Relaxed structures: Ga2Al2PSb3

In Ga2Al2PSb3, every Sb atom was replaced by As or Bi. Each began in the structure of Ga2Al2PSb3, and the atoms and the lattice relaxed within its symmetry.

Ga2Al2PSb3 (Amm2), relaxed in r2SCAN (our DFT code):
{"group": "Amm2", "cell": {"a": 4.234, "b": 8.472, "c": 11.965}, "sites": [["Al", "4d", 0, 0.2317, 0.7573], ["Ga", "2b", 0.5, 0, 0.4983], ["Ga", "2b", 0.5, 0, 0.9892], ["P", "2a", 0, 0, 0.8762], ["Sb", "2a", 0, 0, 0.3721], ["Sb", "4e", 0.5, 0.2487, 0.6248]]}

Ga2Al2PSb3 (Amm2), relaxed in PBEsol (our DFT code):
{"group": "Amm2", "cell": {"a": 4.218, "b": 8.448, "c": 11.926}, "sites": [["Al", "4d", 0, 0.2308, 0.7574], ["Ga", "2b", 0.5, 0, 0.4978], ["Ga", "2b", 0.5, 0, 0.9894], ["P", "2a", 0, 0, 0.8774], ["Sb", "2a", 0, 0, 0.3713], ["Sb", "4e", 0.5, 0.2485, 0.6246]]}

Ga2Al2PSb3 (Amm2), relaxed in r2SCAN+D4 (our DFT code):
{"group": "Amm2", "cell": {"a": 4.213, "b": 8.441, "c": 11.924}, "sites": [["Al", "4d", 0, 0.2316, 0.7574], ["Ga", "2b", 0.5, 0, 0.4983], ["Ga", "2b", 0.5, 0, 0.9893], ["P", "2a", 0, 0, 0.8765], ["Sb", "2a", 0, 0, 0.3718], ["Sb", "4e", 0.5, 0.2487, 0.6247]]}

Ga2Al2PSb3 (Amm2), relaxed in LDA (CP2K):
{"group": "Amm2", "cell": {"a": 4.185, "b": 8.376, "c": 11.822}, "sites": [["Al", "4d", 0, 0.2321, 0.7571], ["Ga", "2b", 0.5, 0, 0.4984], ["Ga", "2b", 0.5, 0, 0.9891], ["P", "2a", 0, 0, 0.8766], ["Sb", "2a", 0, 0, 0.3719], ["Sb", "4e", 0.5, 0.2489, 0.6249]]}

Ga2Al2PAs3 (Amm2), relaxed in r2SCAN (our DFT code):
{"group": "Amm2", "cell": {"a": 3.976, "b": 7.952, "c": 11.234}, "sites": [["Al", "4d", 0, 0.2448, 0.7521], ["As", "2a", 0, 0, 0.3741], ["As", "4e", 0.5, 0.2499, 0.1253], ["Ga", "2b", 0.5, 0, 0.4999], ["Ga", "2b", 0.5, 0, 0.996], ["P", "2a", 0, 0, 0.8752]]}

Ga2Al2PAs3 (Amm2), relaxed in LDA (CP2K):
{"group": "Amm2", "cell": {"a": 3.942, "b": 7.888, "c": 11.138}, "sites": [["Al", "4d", 0, 0.2447, 0.7522], ["As", "2a", 0, 0, 0.3739], ["As", "4e", 0.5, 0.2499, 0.1254], ["Ga", "2b", 0.5, 0, 0.4999], ["Ga", "2b", 0.5, 0, 0.9959], ["P", "2a", 0, 0, 0.8752]]}

Ga2Al2PBi3 (Amm2), relaxed in PBEsol (our DFT code):
{"group": "Amm2", "cell": {"a": 4.32, "b": 8.661, "c": 12.243}, "sites": [["Al", "4d", 0, 0.2238, 0.7597], ["Bi", "2a", 0, 0, 0.3683], ["Bi", "4e", 0.5, 0.2484, 0.6253], ["Ga", "2b", 0.5, 0, 0.4972], ["Ga", "2b", 0.5, 0, 0.9859], ["P", "2a", 0, 0, 0.8785]]}

Ga2Al2PBi3 (Amm2), relaxed in r2SCAN+D4 (our DFT code):
{"group": "Amm2", "cell": {"a": 4.314, "b": 8.648, "c": 12.231}, "sites": [["Al", "4d", 0, 0.2254, 0.7595], ["Bi", "2a", 0, 0, 0.3691], ["Bi", "4e", 0.5, 0.248, 0.6253], ["Ga", "2b", 0.5, 0, 0.4972], ["Ga", "2b", 0.5, 0, 0.9868], ["P", "2a", 0, 0, 0.8772]]}

Ga2Al2PBi3 (Amm2), relaxed in LDA (CP2K):
{"group": "Amm2", "cell": {"a": 4.279, "b": 8.564, "c": 12.095}, "sites": [["Al", "4d", 0, 0.2266, 0.7589], ["Bi", "2a", 0, 0, 0.3702], ["Bi", "4e", 0.5, 0.2492, 0.6254], ["Ga", "2b", 0.5, 0, 0.4983], ["Ga", "2b", 0.5, 0, 0.9856], ["P", "2a", 0, 0, 0.8771]]}

Ga2Al2PAs3 (Amm2), held on the lattice of Ga2Al2PSb3, relaxed in r2SCAN (our DFT code):
{"group": "Amm2", "cell": {"a": 4.237, "b": 8.473, "c": 11.955}, "sites": [["Al", "4d", 0, 0.2449, 0.7521], ["As", "2a", 0, 0, 0.3742], ["As", "4e", 0.5, 0.249, 0.6259], ["Ga", "2b", 0.5, 0, 0.5], ["Ga", "2b", 0.5, 0, 0.9963], ["P", "2a", 0, 0, 0.8736]]}

Ga2Al2PAs3 (Amm2), held on the lattice of Ga2Al2PSb3, relaxed in PBEsol (our DFT code):
{"group": "Amm2", "cell": {"a": 4.223, "b": 8.449, "c": 11.911}, "sites": [["Al", "4d", 0, 0.2446, 0.7522], ["As", "2a", 0, 0, 0.3744], ["As", "4e", 0.5, 0.249, 0.6256], ["Ga", "2b", 0.5, 0, 0.5], ["Ga", "2b", 0.5, 0, 0.9961], ["P", "2a", 0, 0, 0.874]]}

Ga2Al2PAs3 (Amm2), held on the lattice of Ga2Al2PSb3, relaxed in LDA (CP2K):
{"group": "Amm2", "cell": {"a": 4.19, "b": 8.377, "c": 11.808}, "sites": [["Al", "4d", 0, 0.2449, 0.7521], ["As", "2a", 0, 0, 0.3744], ["As", "4e", 0.5, 0.249, 0.6256], ["Ga", "2b", 0.5, 0, 0.5], ["Ga", "2b", 0.5, 0, 0.9961], ["P", "2a", 0, 0, 0.874]]}
